Crystal record: FeSc2Si2 (Immm)

This crystal was built from FeTi2Si2 (Immm) by replacing Ti by Sc.

Method
The geometry is from r2SCAN (our DFT code, 500 eV cutoff) under symmetry constraints. Values from the hybrid HSE06 (our DFT code), PBEsol (our DFT code) and the machine-learned potential SevenNet-0 follow a separate relaxation.

Computing times, on virtual CPUs of a shared Intel Xeon server
Method | k-points | One run
r2SCAN (our DFT code) | 12×12×12 | 2.7 min on 1 CPU
PBEsol (our DFT code) | 12×12×12 | 96 s on 1 CPU
TM (VASP) | 12×12×12 | not given
r2SCAN (our DFT code, second run) | 12×12×12 | 78 s on 1 CPU
HSE06 (our DFT code) | 10×10×10 | 44 s on 8 CPUs
SevenNet-0 | n/a | under 1 s on 1 CPU
PBEsol+DMFT (w2dynamics) | 10×10×10 | not given
One run is the wall time to compute the 5-atom cell from scratch, at fixed geometry with those k-points, plus any analysis of its bands, orbitals and charges, which differs between methods. DMFT's k-points and times are for primitive cells, which can have fewer atoms, and one run covers its bands and all the iterations of its loop.

The properties listed below are for a state with no moment on Fe. HSE06 tends to make a metal's bands too wide and its moments too large, so a GGA is often nearer to measurement. The density of states is a broadened average over interpolated bands, and can be 20% or more from the value at the Fermi level itself.

Properties
Property | r2SCAN | HSE06 | PBEsol | SevenNet-0
Formation energy (eV/atom) | −0.660 | −0.512 | −0.796 | −0.766
Volume per atom (Å³) | 15.89 | 15.78 | 15.61 | 16.32
Bulk modulus (GPa) | 135 | n/a | 136 | 113
Density of states at E_F (states/eV per atom) | 0.53 | 0.21 | 0.68 | n/a
Shear modulus (GPa) | 90 | n/a | 87 | 45
Debye temperature from elasticity (K) | 607 | n/a | 596 | 436
Highest phonon at Γ (cm⁻¹) | n/a | n/a | 442 | 405

It has no band gap in r2SCAN, and the states at the Fermi level are mainly Sc d and Fe d. It has none in HSE06 either. Dynamical mean-field theory (PBEsol+DMFT in w2dynamics; U = 6.6 eV and J = 0.82 eV on Fe d) describes the paramagnet at 600 K. Such results depend on U and J. The paramagnet is a Fermi liquid. It has a mass enhancement of 1.2 and no large unscreened d moment.

Stability
At 0 K, PBEsol finds no imaginary vibration at the zone centre.

Structure
Orthorhombic, Immm (No. 71), with a = 3.864 Å, b = 4.957 Å, c = 8.299 Å
Si 4g (0, 0.254, 0)
Sc 4i (0, 0, 0.299)
Fe 2b (1/2, 0, 0)